Relaxed structures: Ti4IrCu

Superlattices of Ti4IrCu and Zr4IrCu were built with (100) interfaces. Each has n planes of Ti and then n of Zr, and n was varied. Each stands free: its atoms and lattice relaxed, so the two kinds of layer share one in-plane lattice. The two pure crystals are given unstrained, in the same structure.

Ti4IrCu (P4/mmm), relaxed in PBEsol:
{"group": "P4/mmm", "cell": {"a": 2.994, "c": 10.029}, "sites": [["Cu", "1d", 0.5, 0.5, 0.5], ["Ir", "1a", 0, 0, 0], ["Ti", "2g", 0, 0, 0.3372], ["Ti", "2h", 0.5, 0.5, 0.1603]]}

Ti4IrCu (P4/mmm), relaxed in r2SCAN+SOC:
{"group": "P4/mmm", "cell": {"a": 3.01, "c": 10.156}, "sites": [["Cu", "1d", 0.5, 0.5, 0.5], ["Ir", "1a", 0, 0, 0], ["Ti", "2g", 0, 0, 0.3372], ["Ti", "2h", 0.5, 0.5, 0.1595]]}

Zr2Ti2IrCu (P4/mmm), 1 + 1 superlattice, relaxed in PBEsol:
{"group": "P4/mmm", "cell": {"a": 3.09, "c": 10.573}, "sites": [["Cu", "1d", 0.5, 0.5, 0.5], ["Ir", "1a", 0, 0, 0], ["Ti", "2h", 0.5, 0.5, 0.1464], ["Zr", "2g", 0, 0, 0.3308]]}

Zr2Ti2IrCu (P4/mmm), 1 + 1 superlattice, relaxed in r2SCAN+SOC:
{"group": "P4/mmm", "cell": {"a": 3.111, "c": 10.707}, "sites": [["Cu", "1d", 0.5, 0.5, 0.5], ["Ir", "1a", 0, 0, 0], ["Ti", "2h", 0.5, 0.5, 0.1459], ["Zr", "2g", 0, 0, 0.3305]]}

Zr2Ti2IrCu (Pmm2), 2 + 2 superlattice, relaxed in PBEsol:
{"group": "Pmm2", "cell": {"a": 3.085, "b": 10.228, "c": 6.43}, "sites": [["Cu", "1d", 0.5, 0.5, 0.2934], ["Cu", "1d", 0.5, 0.5, 0.7048], ["Ir", "1a", 0, 0, 0.5224], ["Ir", "1a", 0, 0, 0.9773], ["Ti", "2g", 0, 0.335, 0.5071], ["Ti", "2h", 0.5, 0.1569, 0.7481], ["Zr", "2g", 0, 0.3473, 0.9935], ["Zr", "2h", 0.5, 0.1544, 0.2524]]}

Zr2Ti2IrCu (Pmm2), 2 + 2 superlattice, relaxed in r2SCAN+SOC:
{"group": "Pmm2", "cell": {"a": 3.112, "b": 10.38, "c": 6.452}, "sites": [["Cu", "1d", 0.5, 0.5, 0.2939], ["Cu", "1d", 0.5, 0.5, 0.7041], ["Ir", "1a", 0, 0, 0.5208], ["Ir", "1a", 0, 0, 0.9791], ["Ti", "2g", 0, 0.3357, 0.5072], ["Ti", "2h", 0.5, 0.1559, 0.7479], ["Zr", "2g", 0, 0.3468, 0.9932], ["Zr", "2h", 0.5, 0.1545, 0.2527]]}

Zr4IrCu (P4/mmm), relaxed in PBEsol:
{"group": "P4/mmm", "cell": {"a": 3.254, "c": 10.708}, "sites": [["Cu", "1d", 0.5, 0.5, 0.5], ["Ir", "1a", 0, 0, 0], ["Zr", "2g", 0, 0, 0.3442], ["Zr", "2h", 0.5, 0.5, 0.1519]]}

Zr4IrCu (P4/mmm), relaxed in r2SCAN+SOC:
{"group": "P4/mmm", "cell": {"a": 3.276, "c": 10.892}, "sites": [["Cu", "1d", 0.5, 0.5, 0.5], ["Ir", "1a", 0, 0, 0], ["Zr", "2g", 0, 0, 0.3436], ["Zr", "2h", 0.5, 0.5, 0.1515]]}
